Crystal record: Sr2CuO2ClBr (I4mm)

The starting structure is a calculated one from the Open Quantum Materials Database.

r2SCAN: meta-GGA DFT (VASP), gave the structure
PBEsol: plane-wave DFT (VASP), relaxed for itself
MACE-MPA-0: machine-learned potential, relaxed for itself
GAM: plane-wave DFT (VASP), relaxed for itself

Computing times, on virtual CPUs of a shared Intel Xeon server
Method | k-points | One run
r2SCAN (VASP) | 10×10×10 | not given
r2SCAN (GPAW) | 10×10×10 | 32 min on 8 CPUs
PBEsol (VASP) | 10×10×10 | not given
GAM (VASP) | 10×10×10 | not given
rSCAN (VASP) | 10×10×10 | not given
MACE-MPA-0 | n/a | under 1 s on 1 CPU
PBEsol+DMFT (w2dynamics) | 10×10×10 | not given
One run is the wall time to compute the 7-atom cell from scratch, at fixed geometry with those k-points, plus any analysis of its bands, orbitals and charges, which differs between methods. DMFT's k-points and times are for primitive cells, which can have fewer atoms, and one run covers its bands and all the iterations of its loop.

The formation energy's elemental references include the Br2 molecule. GAM is a nonseparable gradient functional of the Minnesota family, made for molecules, including those with transition metals. The density of states is a broadened average over interpolated bands, and can be 20% or more from the value at the Fermi level itself.

The crystal is tetragonal (I4mm). Its primitive cell in extended XYZ format, in Å:
7
Lattice="0 -3.9696 0 -3.9696 0 0 1.9848 -1.9848 -8.4026" pbc="T T T"
O -1.985 -3.97 -6.731
O 0 -1.985 -6.731
Cl 0 -3.97 -3.866
Cu 0 -3.97 -6.723
Br -1.985 -1.985 -1.453
Sr -1.985 -1.985 -8.39
Sr -1.985 -1.985 -5.013

At 0 K, MACE-MPA-0 finds no imaginary vibration in a supercell of 28 atoms.

Property | Method and value
Formation energy (eV/atom) | r2SCAN gives −2.316, PBEsol gives −2.119, MACE-MPA-0 gives −2.145, GAM gives −1.778
Volume per atom (Å³) | r2SCAN gives 18.92, PBEsol gives 18.31, MACE-MPA-0 gives 19.88, GAM gives 20.43
Bulk modulus (GPa) | MACE-MPA-0 gives 49
Density of states at E_F (states/eV per atom) | r2SCAN gives 0.12, PBEsol gives 0.13, GAM gives 0.14

It has no band gap in r2SCAN, and the states at the Fermi level are mainly Cu d and O p. The hybrid HSE06 in the program VASP has no result, as it failed a test of convergence. Dynamical mean-field theory (PBEsol+DMFT in w2dynamics; U = 9.4 eV and J = 0.98 eV on Cu d; a static U of 3 eV on Br p and 4 eV on Cl p and 8 eV on O p) describes the paramagnet at 600 K. Such results depend on U and J, and a gap is typically 0.6 eV off. The paramagnet is an insulator, whose states are 67% Cu d just below the gap and 80% just above. It has a gap of about 1.6 eV and unscreened d moments of up to 0.8 μB.